Relaxed structures: In3Al2P2Sb3

In In3Al2P2Sb3, every Sb atom was replaced by As or Bi. Each began in the structure of In3Al2P2Sb3, and the atoms and the lattice relaxed within its symmetry.

In3Al2P2Sb3 (R3m), relaxed in PBEsol (our DFT code):
{"group": "R3m", "cell": {"a": 4.311, "c": 53.232}, "sites": [["Al", "3a", 0, 0, 0.6013], ["Al", "3a", 0, 0, 0.794], ["In", "3a", 0, 0, 0.0059], ["In", "3a", 0, 0, 0.1985], ["In", "3a", 0, 0, 0.4013], ["P", "3a", 0, 0, 0.0534], ["P", "3a", 0, 0, 0.4496], ["Sb", "3a", 0, 0, 0.2511], ["Sb", "3a", 0, 0, 0.6511], ["Sb", "3a", 0, 0, 0.8438]]}

In3Al2P2Sb3 (R3m), relaxed in LDA (VASP):
{"group": "R3m", "cell": {"a": 4.284, "c": 52.845}, "sites": [["Al", "3a", 0, 0, 0.2061], ["Al", "3a", 0, 0, 0.3987], ["In", "3a", 0, 0, 0.5987], ["In", "3a", 0, 0, 0.8016], ["In", "3a", 0, 0, 0.9941], ["P", "3a", 0, 0, 0.5504], ["P", "3a", 0, 0, 0.9465], ["Sb", "3a", 0, 0, 0.1561], ["Sb", "3a", 0, 0, 0.3488], ["Sb", "3a", 0, 0, 0.749]]}

In3Al2P2Sb3 (R3m), relaxed in GAM (VASP):
{"group": "R3m", "cell": {"a": 4.405, "c": 54.337}, "sites": [["Al", "3a", 0, 0, 0.6016], ["Al", "3a", 0, 0, 0.7938], ["In", "3a", 0, 0, 0.0062], ["In", "3a", 0, 0, 0.1981], ["In", "3a", 0, 0, 0.4014], ["P", "3a", 0, 0, 0.0534], ["P", "3a", 0, 0, 0.4492], ["Sb", "3a", 0, 0, 0.2515], ["Sb", "3a", 0, 0, 0.6513], ["Sb", "3a", 0, 0, 0.8435]]}

In3Al2P2Sb3 (R3m), relaxed in r2SCAN+SOC (our DFT code):
{"group": "R3m", "cell": {"a": 4.33, "c": 53.467}, "sites": [["Al", "3a", 0, 0, 0.2057], ["Al", "3a", 0, 0, 0.3987], ["In", "3a", 0, 0, 0.5987], ["In", "3a", 0, 0, 0.8015], ["In", "3a", 0, 0, 0.9943], ["P", "3a", 0, 0, 0.5505], ["P", "3a", 0, 0, 0.9467], ["Sb", "3a", 0, 0, 0.156], ["Sb", "3a", 0, 0, 0.349], ["Sb", "3a", 0, 0, 0.7488]]}

In3Al2P2Sb3 (R3m), relaxed in HISS (our DFT code):
{"group": "R3m", "cell": {"a": 4.303, "c": 53.092}, "sites": [["Al", "3a", 0, 0, 0.6013], ["Al", "3a", 0, 0, 0.7944], ["In", "3a", 0, 0, 0.0055], ["In", "3a", 0, 0, 0.1985], ["In", "3a", 0, 0, 0.4012], ["P", "3a", 0, 0, 0.0532], ["P", "3a", 0, 0, 0.4494], ["Sb", "3a", 0, 0, 0.2511], ["Sb", "3a", 0, 0, 0.6511], ["Sb", "3a", 0, 0, 0.8442]]}

In3Al2P2Sb3 (R3m), relaxed in optB88-vdW (CP2K):
{"group": "R3m", "cell": {"a": 4.383, "c": 54.18}, "sites": [["Al", "3a", 0, 0, 0.2059], ["Al", "3a", 0, 0, 0.3987], ["In", "3a", 0, 0, 0.5986], ["In", "3a", 0, 0, 0.8015], ["In", "3a", 0, 0, 0.9942], ["P", "3a", 0, 0, 0.5503], ["P", "3a", 0, 0, 0.9466], ["Sb", "3a", 0, 0, 0.1563], ["Sb", "3a", 0, 0, 0.3491], ["Sb", "3a", 0, 0, 0.7486]]}

In3Al2P2As3 (R3m), relaxed in r2SCAN (our DFT code):
{"group": "R3m", "cell": {"a": 4.134, "c": 50.837}, "sites": [["Al", "3a", 0, 0, 0.5998], ["Al", "3a", 0, 0, 0.7987], ["As", "3a", 0, 0, 0.2517], ["As", "3a", 0, 0, 0.6479], ["As", "3a", 0, 0, 0.8468], ["In", "3a", 0, 0, 0.0008], ["In", "3a", 0, 0, 0.1997], ["In", "3a", 0, 0, 0.4016], ["P", "3a", 0, 0, 0.0509], ["P", "3a", 0, 0, 0.4522]]}

In3Al2P2As3 (R3m), relaxed in PBEsol (our DFT code):
{"group": "R3m", "cell": {"a": 4.123, "c": 50.649}, "sites": [["Al", "3a", 0, 0, 0.2015], ["Al", "3a", 0, 0, 0.4002], ["As", "3a", 0, 0, 0.1532], ["As", "3a", 0, 0, 0.3519], ["As", "3a", 0, 0, 0.7484], ["In", "3a", 0, 0, 0.5984], ["In", "3a", 0, 0, 0.8003], ["In", "3a", 0, 0, 0.9991], ["P", "3a", 0, 0, 0.5479], ["P", "3a", 0, 0, 0.949]]}

In3Al2P2As3 (R3m), relaxed in GAM (VASP):
{"group": "R3m", "cell": {"a": 4.195, "c": 51.58}, "sites": [["Al", "3a", 0, 0, 0.6003], ["Al", "3a", 0, 0, 0.7981], ["As", "3a", 0, 0, 0.2518], ["As", "3a", 0, 0, 0.6484], ["As", "3a", 0, 0, 0.8462], ["In", "3a", 0, 0, 0.0015], ["In", "3a", 0, 0, 0.1992], ["In", "3a", 0, 0, 0.4015], ["P", "3a", 0, 0, 0.0513], ["P", "3a", 0, 0, 0.4517]]}

In3Al2P2As3 (R3m), relaxed in r2SCAN+SOC (our DFT code):
{"group": "R3m", "cell": {"a": 4.133, "c": 50.824}, "sites": [["Al", "3a", 0, 0, 0.5998], ["Al", "3a", 0, 0, 0.7987], ["As", "3a", 0, 0, 0.2517], ["As", "3a", 0, 0, 0.6479], ["As", "3a", 0, 0, 0.8468], ["In", "3a", 0, 0, 0.0008], ["In", "3a", 0, 0, 0.1997], ["In", "3a", 0, 0, 0.4016], ["P", "3a", 0, 0, 0.0509], ["P", "3a", 0, 0, 0.4522]]}

In3Al2P2As3 (R3m), relaxed in HSE06 (our DFT code):
{"group": "R3m", "cell": {"a": 4.134, "c": 50.815}, "sites": [["Al", "3a", 0, 0, 0.2013], ["Al", "3a", 0, 0, 0.4002], ["As", "3a", 0, 0, 0.1532], ["As", "3a", 0, 0, 0.352], ["As", "3a", 0, 0, 0.7484], ["In", "3a", 0, 0, 0.5985], ["In", "3a", 0, 0, 0.8003], ["In", "3a", 0, 0, 0.9992], ["P", "3a", 0, 0, 0.5479], ["P", "3a", 0, 0, 0.9491]]}

In3Al2P2As3 (R3m), relaxed in HISS (our DFT code):
{"group": "R3m", "cell": {"a": 4.112, "c": 50.511}, "sites": [["Al", "3a", 0, 0, 0.5999], ["Al", "3a", 0, 0, 0.7987], ["As", "3a", 0, 0, 0.2516], ["As", "3a", 0, 0, 0.6481], ["As", "3a", 0, 0, 0.8469], ["In", "3a", 0, 0, 0.0008], ["In", "3a", 0, 0, 0.1996], ["In", "3a", 0, 0, 0.4015], ["P", "3a", 0, 0, 0.0509], ["P", "3a", 0, 0, 0.452]]}

In3Al2P2As3 (R3m), relaxed in optB88-vdW (CP2K):
{"group": "R3m", "cell": {"a": 4.181, "c": 51.489}, "sites": [["Al", "3a", 0, 0, 0.5998], ["Al", "3a", 0, 0, 0.7986], ["As", "3a", 0, 0, 0.2518], ["As", "3a", 0, 0, 0.6477], ["As", "3a", 0, 0, 0.8465], ["In", "3a", 0, 0, 0.0009], ["In", "3a", 0, 0, 0.1997], ["In", "3a", 0, 0, 0.4017], ["P", "3a", 0, 0, 0.0509], ["P", "3a", 0, 0, 0.4523]]}

In3Al2P2Bi3 (R3m), relaxed in PBEsol (our DFT code):
{"group": "R3m", "cell": {"a": 4.376, "c": 54.646}, "sites": [["Al", "3a", 0, 0, 0.208], ["Al", "3a", 0, 0, 0.398], ["Bi", "3a", 0, 0, 0.1577], ["Bi", "3a", 0, 0, 0.348], ["Bi", "3a", 0, 0, 0.7491], ["In", "3a", 0, 0, 0.5986], ["In", "3a", 0, 0, 0.8019], ["In", "3a", 0, 0, 0.9918], ["P", "3a", 0, 0, 0.5514], ["P", "3a", 0, 0, 0.9455]]}

In3Al2P2Bi3 (R3m), relaxed in LDA (VASP):
{"group": "R3m", "cell": {"a": 4.351, "c": 54.293}, "sites": [["Al", "3a", 0, 0, 0.2081], ["Al", "3a", 0, 0, 0.3979], ["Bi", "3a", 0, 0, 0.1577], ["Bi", "3a", 0, 0, 0.3478], ["Bi", "3a", 0, 0, 0.7492], ["In", "3a", 0, 0, 0.5986], ["In", "3a", 0, 0, 0.8019], ["In", "3a", 0, 0, 0.9917], ["P", "3a", 0, 0, 0.5515], ["P", "3a", 0, 0, 0.9454]]}

In3Al2P2Bi3 (R3m), relaxed in GAM (VASP):
{"group": "R3m", "cell": {"a": 4.509, "c": 56.381}, "sites": [["Al", "3a", 0, 0, 0.6025], ["Al", "3a", 0, 0, 0.7911], ["Bi", "3a", 0, 0, 0.2514], ["Bi", "3a", 0, 0, 0.6525], ["Bi", "3a", 0, 0, 0.8415], ["In", "3a", 0, 0, 0.0093], ["In", "3a", 0, 0, 0.1976], ["In", "3a", 0, 0, 0.4017], ["P", "3a", 0, 0, 0.0546], ["P", "3a", 0, 0, 0.4478]]}

In3Al2P2Bi3 (R3m), relaxed in r2SCAN+SOC (our DFT code):
{"group": "R3m", "cell": {"a": 4.396, "c": 54.951}, "sites": [["Al", "3a", 0, 0, 0.2078], ["Al", "3a", 0, 0, 0.3979], ["Bi", "3a", 0, 0, 0.1577], ["Bi", "3a", 0, 0, 0.3481], ["Bi", "3a", 0, 0, 0.7489], ["In", "3a", 0, 0, 0.5986], ["In", "3a", 0, 0, 0.8018], ["In", "3a", 0, 0, 0.992], ["P", "3a", 0, 0, 0.5514], ["P", "3a", 0, 0, 0.9456]]}

In3Al2P2Bi3 (R3m), relaxed in HSE06 (our DFT code):
{"group": "R3m", "cell": {"a": 4.395, "c": 54.596}, "sites": [["Al", "3a", 0, 0, 0.2073], ["Al", "3a", 0, 0, 0.3981], ["Bi", "3a", 0, 0, 0.1572], ["Bi", "3a", 0, 0, 0.3481], ["Bi", "3a", 0, 0, 0.7489], ["In", "3a", 0, 0, 0.5987], ["In", "3a", 0, 0, 0.8019], ["In", "3a", 0, 0, 0.9925], ["P", "3a", 0, 0, 0.5514], ["P", "3a", 0, 0, 0.9458]]}

In3Al2P2Bi3 (R3m), relaxed in HISS (our DFT code):
{"group": "R3m", "cell": {"a": 4.37, "c": 54.215}, "sites": [["Al", "3a", 0, 0, 0.6019], ["Al", "3a", 0, 0, 0.7929], ["Bi", "3a", 0, 0, 0.2511], ["Bi", "3a", 0, 0, 0.652], ["Bi", "3a", 0, 0, 0.843], ["In", "3a", 0, 0, 0.0074], ["In", "3a", 0, 0, 0.1981], ["In", "3a", 0, 0, 0.4012], ["P", "3a", 0, 0, 0.054], ["P", "3a", 0, 0, 0.4485]]}

In3Al2P2Bi3 (R3m), relaxed in optB88-vdW (CP2K):
{"group": "R3m", "cell": {"a": 4.46, "c": 55.807}, "sites": [["Al", "3a", 0, 0, 0.2083], ["Al", "3a", 0, 0, 0.3979], ["Bi", "3a", 0, 0, 0.158], ["Bi", "3a", 0, 0, 0.348], ["Bi", "3a", 0, 0, 0.7489], ["In", "3a", 0, 0, 0.5984], ["In", "3a", 0, 0, 0.8019], ["In", "3a", 0, 0, 0.9916], ["P", "3a", 0, 0, 0.5514], ["P", "3a", 0, 0, 0.9455]]}

In3Al2P2Bi3 (R3m), held on the lattice of In3Al2P2Sb3, relaxed in r2SCAN (our DFT code):
{"group": "R3m", "cell": {"a": 4.332, "c": 53.457}, "sites": [["Al", "3a", 0, 0, 0.2078], ["Al", "3a", 0, 0, 0.3982], ["Bi", "3a", 0, 0, 0.1576], ["Bi", "3a", 0, 0, 0.3482], ["Bi", "3a", 0, 0, 0.7489], ["In", "3a", 0, 0, 0.5988], ["In", "3a", 0, 0, 0.8018], ["In", "3a", 0, 0, 0.9922], ["P", "3a", 0, 0, 0.551], ["P", "3a", 0, 0, 0.9454]]}

In3Al2P2Bi3 (R3m), held on the lattice of In3Al2P2Sb3, relaxed in PBEsol (our DFT code):
{"group": "R3m", "cell": {"a": 4.312, "c": 53.218}, "sites": [["Al", "3a", 0, 0, 0.6019], ["Al", "3a", 0, 0, 0.7914], ["Bi", "3a", 0, 0, 0.2509], ["Bi", "3a", 0, 0, 0.652], ["Bi", "3a", 0, 0, 0.8419], ["In", "3a", 0, 0, 0.0083], ["In", "3a", 0, 0, 0.198], ["In", "3a", 0, 0, 0.4015], ["P", "3a", 0, 0, 0.0551], ["P", "3a", 0, 0, 0.4492]]}

In3Al2P2Bi3 (R3m), held on the lattice of In3Al2P2Sb3, relaxed in GAM (VASP):
{"group": "R3m", "cell": {"a": 4.405, "c": 54.333}, "sites": [["Al", "3a", 0, 0, 0.2091], ["Al", "3a", 0, 0, 0.3978], ["Bi", "3a", 0, 0, 0.1586], ["Bi", "3a", 0, 0, 0.3477], ["Bi", "3a", 0, 0, 0.7487], ["In", "3a", 0, 0, 0.5984], ["In", "3a", 0, 0, 0.8023], ["In", "3a", 0, 0, 0.991], ["P", "3a", 0, 0, 0.5515], ["P", "3a", 0, 0, 0.9449]]}

In3Al2P2Bi3 (R3m), held on the lattice of In3Al2P2Sb3, relaxed in r2SCAN+SOC (our DFT code):
{"group": "R3m", "cell": {"a": 4.331, "c": 53.457}, "sites": [["Al", "3a", 0, 0, 0.6018], ["Al", "3a", 0, 0, 0.7919], ["Bi", "3a", 0, 0, 0.2511], ["Bi", "3a", 0, 0, 0.6518], ["Bi", "3a", 0, 0, 0.8421], ["In", "3a", 0, 0, 0.008], ["In", "3a", 0, 0, 0.1981], ["In", "3a", 0, 0, 0.4014], ["P", "3a", 0, 0, 0.0548], ["P", "3a", 0, 0, 0.449]]}

In3Al2P2Bi3 (R3m), held on the lattice of In3Al2P2Sb3, relaxed in HSE06 (our DFT code):
{"group": "R3m", "cell": {"a": 4.326, "c": 53.385}, "sites": [["Al", "3a", 0, 0, 0.2077], ["Al", "3a", 0, 0, 0.3982], ["Bi", "3a", 0, 0, 0.1575], ["Bi", "3a", 0, 0, 0.3482], ["Bi", "3a", 0, 0, 0.7489], ["In", "3a", 0, 0, 0.5987], ["In", "3a", 0, 0, 0.8018], ["In", "3a", 0, 0, 0.9924], ["P", "3a", 0, 0, 0.551], ["P", "3a", 0, 0, 0.9455]]}

In3Al2P2Bi3 (R3m), held on the lattice of In3Al2P2Sb3, relaxed in HISS (our DFT code):
{"group": "R3m", "cell": {"a": 4.304, "c": 53.085}, "sites": [["Al", "3a", 0, 0, 0.2075], ["Al", "3a", 0, 0, 0.3982], ["Bi", "3a", 0, 0, 0.1573], ["Bi", "3a", 0, 0, 0.3482], ["Bi", "3a", 0, 0, 0.7489], ["In", "3a", 0, 0, 0.5988], ["In", "3a", 0, 0, 0.8018], ["In", "3a", 0, 0, 0.9926], ["P", "3a", 0, 0, 0.5512], ["P", "3a", 0, 0, 0.9456]]}

In3Al2P2Bi3 (R3m), held on the lattice of In3Al2P2Sb3, relaxed in optB88-vdW (CP2K):
{"group": "R3m", "cell": {"a": 4.383, "c": 54.176}, "sites": [["Al", "3a", 0, 0, 0.2087], ["Al", "3a", 0, 0, 0.3981], ["Bi", "3a", 0, 0, 0.1582], ["Bi", "3a", 0, 0, 0.3481], ["Bi", "3a", 0, 0, 0.7489], ["In", "3a", 0, 0, 0.5985], ["In", "3a", 0, 0, 0.802], ["In", "3a", 0, 0, 0.9917], ["P", "3a", 0, 0, 0.5509], ["P", "3a", 0, 0, 0.945]]}
